SrCu2AsSb (P4/nmm)

The starting structure is a calculated one from the Open Quantum Materials Database.

We optimised the atoms and lattice with plane-wave r2SCAN in our DFT code, keeping the symmetry. For comparison we relaxed it with PBEsol (our DFT code) and the machine-learned potential SevenNet-0.

Computing times, on virtual CPUs of a shared AMD EPYC server
Method | k-points | One run
r2SCAN (our DFT code) | 7×7×3 | 44 s on 1 CPU
r2SCAN (VASP) | 7×7×3 | not given
PBEsol (our DFT code) | 7×7×3 | 26 s on 1 CPU
OFR2 (VASP) | 7×7×3 | not given
r2SCAN+SOC (our DFT code) | 7×7×3 | 1.9 min on 2 CPUs
HSE06 (our DFT code) | 7×7×3 | 72 s on 6 CPUs
HSEsol (our DFT code) | 7×7×3 | 52 s on 6 CPUs
SevenNet-0 | n/a | under 1 s on 1 CPU
One run is the wall time to compute the 10-atom cell from scratch, at fixed geometry with those k-points, plus any analysis of its bands, orbitals and charges, which differs between methods.

The density of states is a broadened average over interpolated bands, and can be 20% or more from the value at the Fermi level itself.

{"space_group": "P4/nmm (No. 129, origin choice 1)", "abc_angstrom": [4.457, 4.457, 10.343], "angles": [90, 90, 90], "sites": [["Cu", "2a", 0, 0, 0], ["Cu", "2c", 0, 0.5, 0.3905], ["As", "2b", 0, 0, 0.5], ["Sr", "2c", 0.5, 0, 0.2618], ["Sb", "2c", 0, 0.5, 0.1369]]}

Method | Formation energy (eV/atom) | Volume per atom (Å³) | Density of states at E_F (states/eV per atom) | Highest phonon at Γ (cm⁻¹)
r2SCAN | −0.555 | 20.54 | 0.37 | n/a
PBEsol | −0.502 | 19.91 | 0.36 | 203
SevenNet-0 | −0.473 | 20.79 | n/a | 179

It has no band gap in r2SCAN, and the states at the Fermi level are mainly Sb p, As p and Cu d. It has none in HSE06 or HSEsol either.

At 0 K, PBEsol finds a vibration that is very soft or unstable.